LuNi2B2Ge (I4/mmm)

LuNi2B2Ge was derived from LuNi2B2C (I4/mmm) by replacing C by Ge.

How was it computed?
PBEsol: plane-wave DFT (VASP), gave the structure
MACE-MPA-0: machine-learned potential, relaxed for itself

Computing times, on virtual CPUs of a shared server
Method | k-points | One run
PBEsol (VASP) | 10×10×10 | 3 min on 2 CPUs
r2SCAN+rVV10 (VASP) | 10×10×10 | 11 min on 4 CPUs
MACE-MPA-0 | n/a | under 1 s on 1 CPU
One run is the wall time to compute the 6-atom cell from scratch, at fixed geometry with those k-points, plus any analysis of its bands, orbitals and charges, which differs between methods.

The cell's proportions changed by 23% as it relaxed. A machine-learned potential finds that this structure, once disturbed, distorts and gains at least 268 meV per atom. The properties listed below are for a state with no moment on Ni. The plasma energy is the unscreened one, from the bands' slopes on the Fermi surface, which was sampled on a fine grid of its own, and not on the k-mesh. It is not the plasmon's energy, which is shifted by transitions between bands. Among metals that have been measured, Drude fits to optical data mostly come within 10% of such values for simple and noble metals. They are up to about 40% lower for transition metals and their compounds, and lower still for strongly correlated ones. The mean over directions is a root mean square. The product ρλ of resistivity and mean free path follows from the Fermi surface alone, which was sampled on a fine grid of its own, and not on the k-mesh. It assumes one mean free path λ for all electrons, and gives neither ρ nor λ by itself. The smaller it is, the less resistivity a thin film's or wire's surfaces add. As a guide to real films it is rough: among metals that have been measured, fits to resistivity against thickness match it for some, and are larger for most, at times tenfold. The mean over directions is a harmonic one.

Where are the atoms?
data_LuNi2B2Ge
_symmetry_space_group_name_H-M 'I4/mmm'
_symmetry_Int_Tables_number 139
_cell_length_a 3.927
_cell_length_b 3.927
_cell_length_c 9.78
_cell_angle_alpha 90
_cell_angle_beta 90
_cell_angle_gamma 90
loop_
_atom_site_label
_atom_site_fract_x
_atom_site_fract_y
_atom_site_fract_z
B1 0 0 0.2902
Ge1 0 0 0.5
Ni1 0 0.5 0.25
Lu1 0 0 0

What does the calculation predict?
Property | PBEsol | MACE-MPA-0
Formation energy (eV/atom) | −0.147 | −0.129
Volume per atom (Å³) | 12.57 | 13.15
Drude plasma energy (mean over directions), in eV | 4.81 | n/a
Resistivity times mean free path, ρλ (mean over directions), in 10⁻¹⁶ Ω m² | 12.6 | n/a

It has no band gap in PBEsol.

What is known of its stability?
At 0 K, MACE-MPA-0 finds it unstable, with imaginary vibration at the zone centre (down to 87i cm⁻¹).